Relaxed structures: Hf4InTe8

One point defect at a time was put into Hf4InTe8: In vacancy; Te interstitial. The perfect cell has 52 atoms. Its lattice was held, and the atoms relaxed.

Hf4InTe8 (R-3m), relaxed in r2SCAN+rVV10 (our DFT code):
{"group": "R-3m", "cell": {"a": 7.963, "c": 23.351}, "sites": [["Hf", "3b", 0, 0, 0.5], ["Hf", "9d", 0, 0.5, 0.5], ["In", "3a", 0, 0, 0], ["Te", "6c", 0, 0, 0.2416], ["Te", "18h", 0.0033, 0.5017, 0.2417]]}

A neutral In vacancy in Hf4InTe8 (R-3m), 52-atom cell, relaxed in r2SCAN (our DFT code):
{"group": "R-3m", "cell": {"a": 16.039, "c": 24.327}, "sites": [["Hf", "3b", 0, 0, 0.5], ["Hf", "9d", 0, 0.5, 0.5], ["Hf", "18g", 0, 0.2502, 0.5], ["Hf", "18h", 0.0827, 0.1654, 0.1657], ["In", "9e", 0, 0.5, 0], ["Te", "6c", 0, 0, 0.2382], ["Te", "18h", 0.0002, 0.5001, 0.238], ["Te", "18h", 0.0828, 0.1655, 0.4283], ["Te", "18h", 0.0836, 0.1673, 0.9053], ["Te", "36i", 0.0008, 0.2502, 0.7619]]}

A neutral In vacancy in Hf4InTe8 (R-3m), 52-atom cell, relaxed in PBEsol (our DFT code):
{"group": "R-3m", "cell": {"a": 15.592, "c": 24.04}, "sites": [["Hf", "3b", 0, 0, 0.5], ["Hf", "9d", 0, 0.5, 0.5], ["Hf", "18g", 0, 0.2501, 0.5], ["Hf", "18h", 0.0828, 0.1656, 0.1664], ["In", "9e", 0, 0.5, 0], ["Te", "6c", 0, 0, 0.2411], ["Te", "18h", 0.0002, 0.5001, 0.7599], ["Te", "18h", 0.0827, 0.1653, 0.4261], ["Te", "18h", 0.0834, 0.1668, 0.9072], ["Te", "36i", 0.0013, 0.2508, 0.7594]]}

A neutral In vacancy in Hf4InTe8 (R-3m), 52-atom cell, relaxed in r2SCAN+rVV10 (our DFT code):
{"group": "R-3m", "cell": {"a": 15.927, "c": 23.351}, "sites": [["Hf", "3b", 0, 0, 0.5], ["Hf", "9d", 0, 0.5, 0.5], ["Hf", "18g", 0, 0.2502, 0.5], ["Hf", "18h", 0.0825, 0.1651, 0.1644], ["In", "9e", 0, 0.5, 0], ["Te", "6c", 0, 0, 0.2407], ["Te", "18h", 0.0009, 0.5004, 0.2419], ["Te", "18h", 0.0825, 0.1649, 0.4251], ["Te", "18h", 0.084, 0.1679, 0.9099], ["Te", "36i", 0.0011, 0.2497, 0.7591]]}

A neutral In vacancy in Hf4InTe8 (R-3m), 52-atom cell, relaxed in optB88-vdW (CP2K):
{"group": "R-3m", "cell": {"a": 16.09, "c": 24.081}, "sites": [["Hf", "3b", 0, 0, 0.5], ["Hf", "9d", 0, 0.5, 0.5], ["Hf", "18g", 0, 0.2501, 0.5], ["Hf", "18h", 0.0826, 0.1652, 0.1644], ["In", "9e", 0, 0.5, 0], ["Te", "6c", 0, 0, 0.2389], ["Te", "18h", 0.001, 0.5005, 0.2403], ["Te", "18h", 0.0824, 0.1648, 0.427], ["Te", "18h", 0.0839, 0.1679, 0.9081], ["Te", "36i", 0.0012, 0.2499, 0.761]]}

A neutral Te interstitial in Hf4InTe8 (R-3m), 52-atom cell, relaxed in r2SCAN (our DFT code):
53
Lattice="8.0197 -4.6302 8.1092 0 9.2604 8.1092 -8.0197 -4.6302 8.1092" pbc="T T T"
Te -0.026 2.277 2.062
Te 2.009 -1.27 2.233
Te -1.999 -1.216 2.252
Hf 0.009 -2.188 4.115
Te 0.007 0.141 5.709
In -3.859 2.393 7.982
In 0.008 9.091 7.982
In -0.036 -4.609 8.092
In 3.443 2.642 8.12
Te 0.806 4.165 8.057
Te -5.995 1.199 10.171
Te 5.887 1.231 10.226
Te -3.973 -2.336 10.252
Te 3.954 -2.309 10.307
Te -1.905 1.21 10.342
Te -2.043 -5.81 10.374
Te 2.014 -5.793 10.357
Te 0 -2.271 10.374
Te -3.956 4.654 10.361
Te 1.961 1.186 10.502
Te 3.963 4.654 10.502
Te 0.031 4.612 10.72
Hf -6.013 -3.522 11.931
Hf -3.966 0.024 11.931
Hf 5.994 -3.451 11.986
Hf -2.027 -3.46 12.089
Hf 1.992 -3.472 12.101
Hf 4.02 -0.023 12.085
Hf -4.003 -6.912 12.192
Hf -0.026 -0.023 12.192
Hf -2.111 3.401 12.224
Hf 2.102 3.416 12.35
Te -6.091 -1.114 13.472
Te 6.097 -1.14 13.684
Te -4.057 -4.556 13.824
Te -0.016 -4.621 13.828
Te 4.034 -4.614 13.816
Te -2.093 -1.154 13.824
Te -4.128 2.238 13.818
Te 2.013 -1.172 13.876
Te 4.13 2.246 13.94
Te -2.04 5.808 13.876
Te -0.044 2.267 13.964
Te 2.025 5.85 13.964
Te -0.033 0.045 18.416
Hf -0.084 -4.581 19.887
Hf 1.975 -1.15 20.095
Hf -1.98 -1.155 20.194
Hf -0.007 2.326 20.21
Hf 3.999 2.321 20.225
Te 0.026 -2.394 21.793
Te 2.002 1.129 21.925
Te -1.988 1.158 21.985

A neutral Te interstitial in Hf4InTe8 (R-3m), 52-atom cell, relaxed in PBEsol (our DFT code):
53
Lattice="7.7961 -4.5011 8.0133 0 9.0021 8.0133 -7.7961 -4.5011 8.0133" pbc="T T T"
Te -1.954 -1.182 2.188
Hf -0.001 -2.119 4.084
Te 0.019 0.164 5.696
In -3.758 2.341 7.892
Te 0.816 4.03 7.933
In -0.008 8.836 7.892
In -0.025 -4.487 7.997
In 3.464 2.501 7.968
Te 7.765 -2.286 9.993
Te -3.856 -2.275 10.061
Te 3.84 -2.239 10.139
Te 5.698 1.211 10.055
Te -1.988 -5.657 10.192
Te 1.958 -5.632 10.191
Te 0.007 -2.201 10.192
Te -1.832 1.203 10.158
Te -3.851 4.533 10.201
Te 1.94 7.737 10.158
Te 1.91 1.164 10.32
Te 3.845 4.515 10.32
Te 0.013 4.494 10.567
Hf -5.848 -3.44 11.761
Hf -3.843 0.033 11.761
Hf -1.97 -3.364 11.932
Hf 5.825 -3.345 11.855
Hf -3.893 -6.726 12.036
Hf 1.934 -3.372 11.964
Hf -0.019 -0.017 12.036
Hf 3.906 -0.023 11.957
Hf -2.063 3.311 12.097
Hf 2.044 3.321 12.208
Te -5.912 -1.088 13.321
Te 5.947 -1.097 13.59
Te -0.023 -4.488 13.719
Te 3.923 -4.475 13.717
Te -3.947 -4.42 13.702
Te -2.044 -1.123 13.702
Te -4.03 2.152 13.709
Te 1.948 -1.133 13.771
Te 4.02 2.18 13.838
Te -1.992 5.651 13.789
Te -0.048 2.2 13.853
Te 1.969 5.693 13.853
Te 1.964 -3.331 18.007
Te -0.039 0.045 18.153
Hf -0.094 -4.447 19.642
Hf 1.911 -1.121 19.868
Hf -1.925 -1.12 19.97
Hf -0.011 2.262 19.978
Hf 3.88 2.261 20.004
Te 0.026 -2.351 21.603
Te 1.939 1.091 21.731
Te -1.943 1.13 21.784

A neutral Te interstitial in Hf4InTe8 (R-3m), 52-atom cell, relaxed in r2SCAN+rVV10 (our DFT code):
53
Lattice="7.9633 -4.5976 7.7838 0 9.1952 7.7838 -7.9633 -4.5976 7.7838" pbc="T T T"
Te -1.987 -1.233 2.113
Hf 3.993 -2.266 3.945
Hf 0.005 -2.143 4.02
Te 0.016 0.193 5.569
Te 2.031 -3.372 5.745
In -3.775 2.414 7.65
In 3.438 2.612 7.732
Te 0.785 4.145 7.732
In 0.003 8.958 7.65
In -0.035 -4.577 7.788
Te -3.925 -2.332 9.727
Te 5.812 1.242 9.68
Te 3.912 -2.299 9.794
Te -2.04 -5.78 9.893
Te 2.009 -5.758 9.881
Te 0.004 -2.24 9.893
Te -1.857 1.229 9.867
Te -3.907 4.636 9.897
Te 1.989 7.89 9.867
Te 1.929 1.193 10.034
Te 3.913 4.63 10.034
Te 0.01 4.592 10.355
Hf -5.96 -3.514 11.405
Hf -3.919 0.022 11.405
Hf 5.949 -3.422 11.477
Hf -2.01 -3.437 11.61
Hf 1.976 -3.446 11.627
Hf 3.986 -0.027 11.576
Hf 3.961 -6.885 11.662
Hf -0.023 -0.026 11.729
Hf -2.123 3.365 11.804
Hf 2.102 3.384 11.921
Te -6.061 -1.098 12.879
Te 6.079 -1.112 13.143
Te 4.014 -4.57 13.345
Te -4.036 -4.511 13.349
Te -2.093 -1.146 13.349
Te -0.017 -4.588 13.366
Te 2.005 -1.159 13.405
Te -4.141 2.188 13.353
Te -2.049 5.781 13.447
Te -0.046 2.226 13.528
Te 4.133 2.212 13.475
Te -0.026 -6.952 17.414
Te 2.026 -3.398 17.414
Te -0.034 0.06 17.578
Hf -0.099 -4.541 18.976
Hf 1.956 -1.143 19.261
Hf -1.966 -1.14 19.359
Hf -0.009 2.311 19.41
Te 0.021 -2.409 20.927
Te 1.983 1.107 21.128
Te -1.975 1.142 21.189

A neutral Te interstitial in Hf4InTe8 (R-3m), 52-atom cell, relaxed in optB88-vdW (CP2K):
53
Lattice="8.045 -4.6448 8.027 0 9.2895 8.027 -8.045 -4.6448 8.027" pbc="T T T"
Te -2.006 -1.248 2.219
Hf 4.038 -2.284 4.085
Hf 0.008 -2.155 4.138
Te 0.011 0.181 5.709
In -3.771 2.455 7.886
In 0.011 9.005 7.886
In -0.055 -4.613 8.035
In 3.324 2.726 7.995
Te 0.666 4.26 7.997
Te 8.025 -2.386 9.98
Te 5.891 1.244 10.009
Te -3.963 -2.357 10.082
Te 3.957 -2.336 10.126
Te 2.03 -5.817 10.227
Te -1.883 1.223 10.236
Te -3.945 4.684 10.246
Te 2.021 7.987 10.236
Te -2.068 -5.834 10.258
Te -0.004 -2.26 10.258
Te 1.949 1.187 10.388
Te 3.969 4.686 10.388
Te 0.032 4.626 10.71
Hf -6.014 -3.535 11.783
Hf 6.007 -3.464 11.836
Hf -3.968 0.008 11.783
Hf 4.045 -0.042 11.911
Hf 3.996 -6.952 12.014
Hf -2.032 -3.472 11.994
Hf 1.994 -3.482 11.985
Hf -0.026 -0.032 12.112
Hf -2.153 3.393 12.165
Hf 2.163 3.396 12.281
Te -6.127 -1.107 13.277
Te 6.146 -1.129 13.498
Te -4.077 -4.56 13.741
Te -0.011 -4.638 13.747
Te 4.052 -4.623 13.711
Te -2.111 -1.156 13.741
Te -4.174 2.222 13.736
Te 2.041 -1.172 13.768
Te 4.196 2.222 13.841
Te -2.07 5.84 13.801
Te -0.034 2.255 13.892
Te 2.053 5.869 13.892
Te 2.056 -3.434 18.007
Te -0.021 0.064 18.153
Hf -0.087 -4.595 19.562
Hf -1.963 -1.16 19.938
Hf 1.981 -1.148 19.863
Hf -0.01 2.337 20.012
Te 0.029 -2.435 21.525
Te 2.007 1.125 21.738
Te -1.987 1.141 21.795
